Relaxed structures: HgBiAs

One point defect at a time was put into HgBiAs: Bi-on-As antisite; Hg vacancy. The perfect cell has 27 atoms. Its lattice was held, and the atoms relaxed.

A neutral Bi-on-As antisite in HgBiAs (P3m1), 27-atom cell, relaxed in r2SCAN:
{"group": "R3m", "cell": {"a": 12.416, "c": 17.758}, "sites": [["As", "3a", 0, 0, 0.6629], ["As", "3a", 0, 0, 0.9829], ["As", "18c", 0.0074, 0.3365, 0.6612], ["Bi", "3a", 0, 0, 0.3669], ["Bi", "9b", 0.1063, 0.5531, 0.5715], ["Bi", "9b", 0.1102, 0.2204, 0.5767], ["Bi", "9b", 0.1107, 0.2215, 0.2532], ["Hg", "9b", 0.2031, 0.1016, 0.1113], ["Hg", "9b", 0.204, 0.408, 0.1165], ["Hg", "9b", 0.2201, 0.4402, 0.4411]]}

A neutral Bi-on-As antisite in HgBiAs (P3m1), 27-atom cell, relaxed in PBEsol:
{"group": "R3m", "cell": {"a": 12.267, "c": 16.367}, "sites": [["As", "3a", 0, 0, 0.318], ["As", "3a", 0, 0, 0.673], ["As", "18c", 0.0036, 0.3463, 0.0005], ["Bi", "3a", 0, 0, 0.0548], ["Bi", "9b", 0.1042, 0.5521, 0.8925], ["Bi", "9b", 0.1054, 0.2108, 0.9216], ["Bi", "9b", 0.1102, 0.2204, 0.5723], ["Hg", "9b", 0.1946, 0.3893, 0.7781], ["Hg", "9b", 0.2063, 0.1032, 0.4352], ["Hg", "9b", 0.2173, 0.1086, 0.7809]]}

A neutral Hg vacancy in HgBiAs (P3m1), 27-atom cell, relaxed in r2SCAN:
{"group": "R3m", "cell": {"a": 12.416, "c": 17.758}, "sites": [["As", "9b", 0.1074, 0.5537, 0.2225], ["As", "9b", 0.1093, 0.5547, 0.5473], ["As", "9b", 0.111, 0.222, 0.2202], ["Bi", "9b", 0.2202, 0.4405, 0.465], ["Bi", "9b", 0.2207, 0.1104, 0.4722], ["Bi", "9b", 0.2221, 0.1111, 0.1341], ["Hg", "3a", 0, 0, 0.3354], ["Hg", "3a", 0, 0, 0.6678], ["Hg", "18c", 0.0068, 0.3343, 0.0009]]}

A neutral Hg vacancy in HgBiAs (P3m1), 27-atom cell, relaxed in PBEsol:
{"group": "R3m", "cell": {"a": 12.267, "c": 16.367}, "sites": [["As", "9b", 0.102, 0.551, 0.5611], ["As", "9b", 0.1095, 0.219, 0.5623], ["As", "9b", 0.1104, 0.2207, 0.2212], ["Bi", "9b", 0.2187, 0.4374, 0.793], ["Bi", "9b", 0.2195, 0.1098, 0.4611], ["Bi", "9b", 0.2214, 0.1107, 0.8021], ["Hg", "3a", 0, 0, 0.3282], ["Hg", "3a", 0, 0, 0.6693], ["Hg", "18c", 0.0084, 0.3335, 0.3321]]}
